Crystal record: ZrPt6As (P4/mmm)

This crystal was built from ZrPt6Sb (P4/mmm) by replacing Sb by As.

VASP relaxed the cell in r2SCAN, with PBE PAW potentials (As, Zr_sv, Pt), a 450 eV cutoff, Gaussian smearing of 0.1 eV. That geometry also served for the hybrid HSE06 (VASP). A copy was also relaxed with PBEsol (VASP) and the machine-learned potential MACE-MPA-0.

Computing times, on virtual CPUs of a shared Intel Xeon server
Method | k-points | One run
r2SCAN (VASP) | 9×9×5 | not given
r2SCAN (GPAW) | 9×9×5 | 2.2 min on 8 CPUs
PBEsol (VASP) | 9×9×5 | not given
revTPSS (VASP) | 9×9×5 | not given
MS0 (VASP) | 9×9×5 | not given
HSE06 (VASP) | 8×8×4 | not given
MACE-MPA-0 | n/a | under 1 s on 1 CPU
One run is the wall time to compute the 8-atom cell from scratch, at fixed geometry with those k-points, plus any analysis of its bands, orbitals and charges, which differs between methods. HSE06 (VASP) takes its exact exchange from every second k-point along each axis.

A machine-learned potential finds that this structure, once disturbed, distorts and gains at least 33 meV per atom. HSE06 tends to make a metal's bands too wide and its moments too large, so a GGA is often nearer to measurement. The density of states is a broadened average over interpolated bands, and can be 20% or more from the value at the Fermi level itself.

The crystal is tetragonal (P4/mmm). Its primitive cell in POSCAR format:
ZrPt6As
1.0
4.0027 0 0
0 4.0027 0
0 0 8.0169
Zr As Pt
1 1 6
Direct
0 0 0
0 0 0.5
0.5 0.5 0
0.5 0.5 0.5
0 0.5 0.2481
0 0.5 0.7519
0.5 0 0.2481
0.5 0 0.7519

At 0 K, MACE-MPA-0 finds it unstable, with imaginary vibration at the zone centre (down to 101i cm⁻¹).

Method | Formation energy (eV/atom) | Volume per atom (Å³) | Bulk modulus (GPa) | Density of states at E_F (states/eV per atom)
r2SCAN | −0.508 | 16.06 | n/a | 0.76
HSE06 | n/a | n/a | n/a | 0.42
PBEsol | −0.503 | 15.72 | n/a | 0.81
MACE-MPA-0 | −0.520 | 16.39 | 208 | n/a

It has no band gap in r2SCAN, and the states at the Fermi level are mainly Pt d. It has none in HSE06 either.